Relaxed structures: RhNi2Al3

Films of RhNi2Al3 were cut with (110) or (101) faces. Each has the bulk's composition, and bare surfaces. Indices refer to the conventional cell of the ordered crystal (P4/mmm). On the cubic axes of the simpler crystal in which Ni and Rh aren't told apart, (110) is of the type {110} and (101) is of the type {310}. The in-plane lattice was held at the bulk's, and all atoms relaxed.

The (110) surface of RhNi2Al3 (P4/mmm), 12.3 Å film, relaxed in r2SCAN:
36
Lattice="8.7274 0 0 0 4.1068 0 0 0 23.259" pbc="T T F"
Al 1.527 0 6.41
Al 7.201 0 6.41
Al 4.364 0 6.457
Rh 0 2.053 6.516
Ni 2.968 2.053 6.633
Ni 5.76 2.053 6.633
Al 1.507 2.053 8.519
Al 7.22 2.053 8.519
Rh 0 0 8.569
Ni 2.943 0 8.574
Ni 5.784 0 8.574
Al 4.364 2.053 8.575
Al 1.535 0 10.605
Al 4.364 0 10.623
Al 7.192 0 10.605
Rh 0 2.053 10.603
Ni 2.938 2.053 10.581
Ni 5.79 2.053 10.581
Al 4.364 2.053 12.636
Rh 0 0 12.656
Ni 2.938 0 12.678
Ni 5.79 0 12.678
Al 1.535 2.053 12.654
Al 7.192 2.053 12.654
Al 1.507 0 14.74
Al 4.364 0 14.684
Al 7.22 0 14.74
Rh 0 2.053 14.69
Ni 2.943 2.053 14.685
Ni 5.784 2.053 14.685
Ni 2.968 0 16.626
Ni 5.76 0 16.626
Rh 0 0 16.743
Al 1.527 2.053 16.849
Al 4.364 2.053 16.802
Al 7.201 2.053 16.849

The (110) surface of RhNi2Al3 (P4/mmm), 12.3 Å film, relaxed in PBEsol:
36
Lattice="8.722 0 0 0 4.1018 0 0 0 23.259" pbc="T T F"
Al 1.516 0 6.403
Al 7.206 0 6.403
Al 4.361 0 6.455
Rh 0 2.051 6.534
Ni 2.961 2.051 6.636
Ni 5.761 2.051 6.636
Al 1.506 2.051 8.527
Al 7.216 2.051 8.527
Rh 0 0 8.578
Ni 2.939 0 8.574
Ni 5.783 0 8.574
Al 4.361 2.051 8.576
Al 1.533 0 10.606
Al 4.361 0 10.621
Al 7.189 0 10.606
Rh 0 2.051 10.607
Ni 2.937 2.051 10.583
Ni 5.785 2.051 10.583
Al 4.361 2.051 12.638
Rh 0 0 12.652
Ni 2.937 0 12.676
Ni 5.785 0 12.676
Al 1.533 2.051 12.653
Al 7.189 2.051 12.653
Al 1.506 0 14.732
Al 4.361 0 14.683
Al 7.216 0 14.732
Rh 0 2.051 14.681
Ni 2.939 2.051 14.685
Ni 5.783 2.051 14.685
Ni 2.961 0 16.623
Ni 5.761 0 16.623
Rh 0 0 16.725
Al 4.361 2.051 16.804
Al 1.516 2.051 16.856
Al 7.206 2.051 16.856

The (110) surface of RhNi2Al3 (P4/mmm), 12.3 Å film, relaxed in r2SCAN+rVV10:
36
Lattice="8.7043 0 0 0 4.0989 0 0 0 23.259" pbc="T T F"
Al 1.522 0 6.41
Al 7.182 0 6.41
Al 4.352 0 6.457
Rh 0 2.049 6.526
Ni 2.959 2.049 6.641
Ni 5.745 2.049 6.641
Al 1.504 2.049 8.526
Al 7.201 2.049 8.526
Rh 0 0 8.575
Ni 2.936 0 8.577
Ni 5.769 0 8.577
Al 4.352 2.049 8.581
Al 1.532 0 10.607
Al 4.352 0 10.624
Al 7.172 0 10.607
Rh 0 2.049 10.606
Ni 2.93 2.049 10.583
Ni 5.774 2.049 10.583
Al 4.352 2.049 12.635
Rh 0 0 12.653
Ni 2.93 0 12.676
Ni 5.774 0 12.676
Al 1.532 2.049 12.652
Al 7.172 2.049 12.652
Al 1.504 0 14.733
Al 4.352 0 14.678
Al 7.201 0 14.733
Rh 0 2.049 14.684
Ni 2.936 2.049 14.682
Ni 5.769 2.049 14.682
Ni 2.959 0 16.618
Ni 5.745 0 16.618
Rh 0 0 16.733
Al 1.522 2.049 16.849
Al 4.352 2.049 16.802
Al 7.182 2.049 16.849

The (101) surface of RhNi2Al3 (P4/mmm), 13.8 Å film, relaxed in r2SCAN:
30
Lattice="9.1978 0 0 0 2.9039 0 0 0 25.8731" pbc="T T F"
Al 0.931 1.452 6.605
Ni 5.611 0 6.661
Al 3.806 1.452 7.331
Rh 8.352 0 7.432
Ni 2.003 0 8.26
Al 6.442 1.452 8.314
Ni 4.572 0 9.281
Al 0.101 1.452 9.255
Rh 7.375 0 10.198
Al 2.773 1.452 10.151
Ni 0.969 0 11.105
Al 5.453 1.452 11.069
Ni 3.64 0 11.999
Al 8.372 1.452 12.047
Rh 6.445 0 12.937
Al 1.846 1.452 12.937
Al 4.518 1.452 13.826
Ni 0.052 0 13.874
Ni 2.722 0 14.768
Al 7.437 1.452 14.804
Rh 5.514 0 15.676
Al 0.919 1.452 15.722
Ni 8.318 0 16.592
Al 3.591 1.452 16.618
Ni 1.689 0 17.613
Al 6.448 1.452 17.559
Rh 4.537 0 18.441
Al 9.083 1.452 18.542
Ni 7.278 0 19.212
Al 2.76 1.452 19.268

The (101) surface of RhNi2Al3 (P4/mmm), 13.8 Å film, relaxed in PBEsol:
30
Lattice="9.1916 0 0 0 2.9004 0 0 0 25.8731" pbc="T T F"
Al 0.929 1.45 6.604
Ni 5.615 0 6.67
Al 3.801 1.45 7.323
Rh 8.342 0 7.442
Ni 2.001 0 8.268
Al 6.44 1.45 8.322
Ni 4.565 0 9.282
Al 0.1 1.45 9.26
Rh 7.37 0 10.204
Al 2.769 1.45 10.153
Ni 0.967 0 11.108
Al 5.449 1.45 11.07
Ni 3.637 0 11.997
Al 8.365 1.45 12.05
Rh 6.44 0 12.937
Al 1.845 1.45 12.937
Al 4.516 1.45 13.823
Ni 0.052 0 13.876
Ni 2.722 0 14.766
Al 7.432 1.45 14.803
Rh 5.511 0 15.669
Al 0.92 1.45 15.72
Ni 8.316 0 16.591
Al 3.59 1.45 16.613
Ni 1.688 0 17.605
Al 6.441 1.45 17.551
Rh 4.539 0 18.431
Al 9.08 1.45 18.55
Ni 7.266 0 19.203
Al 2.76 1.45 19.269

The (101) surface of RhNi2Al3 (P4/mmm), 13.8 Å film, relaxed in r2SCAN+rVV10:
30
Lattice="9.1741 0 0 0 2.8984 0 0 0 25.8731" pbc="T T F"
Al 0.933 1.449 6.607
Ni 5.607 0 6.668
Al 3.798 1.449 7.332
Rh 8.332 0 7.442
Ni 1.998 0 8.271
Al 6.425 1.449 8.324
Ni 4.561 0 9.284
Al 0.104 1.449 9.261
Rh 7.358 0 10.204
Al 2.766 1.449 10.156
Ni 0.967 0 11.108
Al 5.439 1.449 11.072
Ni 3.631 0 11.999
Al 8.352 1.449 12.049
Rh 6.428 0 12.937
Al 1.841 1.449 12.937
Al 4.504 1.449 13.824
Ni 0.051 0 13.874
Ni 2.715 0 14.765
Al 7.418 1.449 14.801
Rh 5.499 0 15.669
Al 0.916 1.449 15.717
Ni 8.295 0 16.589
Al 3.578 1.449 16.612
Al 6.431 1.449 17.549
Ni 1.684 0 17.602
Rh 4.525 0 18.431
Al 9.058 1.449 18.541
Ni 7.249 0 19.205
Al 2.749 1.449 19.266
